Crystal record: SnTaGe2 (P3m1)

SnTaGe2 was modelled from SnSiGe2 (P3m1; itself made from SiGe by substitution) by replacing Si by Ta.

The geometry is from PBE (Quantum ESPRESSO, 60 Ry cutoff) under symmetry constraints. Values from the machine-learned potential PET-OMAD-S follow a separate relaxation.

Computing times, on virtual CPUs of a shared server
Method | k-points | One run
PBE (Quantum ESPRESSO) | 10×10×5 | 1.9 min on 2 CPUs
PET-OMAD-S | n/a | under 1 s on 1 CPU
One run is the wall time to compute the 4-atom cell from scratch, at fixed geometry with those k-points, plus any analysis of its bands, orbitals and charges, which differs between methods.

A machine-learned potential finds that this structure, once disturbed, distorts and gains at least 437 meV per atom. The density of states is a broadened average over interpolated bands, and can be 20% or more from the value at the Fermi level itself. The Fermi velocity is from interpolated bands, which at times puts it 10 to 20% too low.

data_SnTaGe2
_symmetry_space_group_name_H-M 'P3m1'
_symmetry_Int_Tables_number 156
_cell_length_a 4.227
_cell_length_b 4.227
_cell_length_c 7.203
_cell_angle_alpha 90
_cell_angle_beta 90
_cell_angle_gamma 120
loop_
_atom_site_label
_atom_site_fract_x
_atom_site_fract_y
_atom_site_fract_z
Ta1 0 0 0.1277
Ge1 0 0 0.4784
Ge2 0.3333 0.6667 0.0137
Sn1 0.3333 0.6667 0.6302

Property | Method and value
Formation energy (eV/atom) | PBE gives 0.593, PET-OMAD-S gives 0.600
Volume per atom (Å³) | PBE gives 27.86, PET-OMAD-S gives 26.36
Bulk modulus (GPa) | PET-OMAD-S gives 55
Density of states at E_F (states/eV per atom) | PBE gives 0.65
Mean Fermi velocity (10⁵ m/s) | PBE gives 3.1

It has no band gap in PBE, and the states at the Fermi level are mainly Ta d.

At 0 K, PET-OMAD-S finds a vibration that is very soft or unstable. In PBE it is unstable against its elements.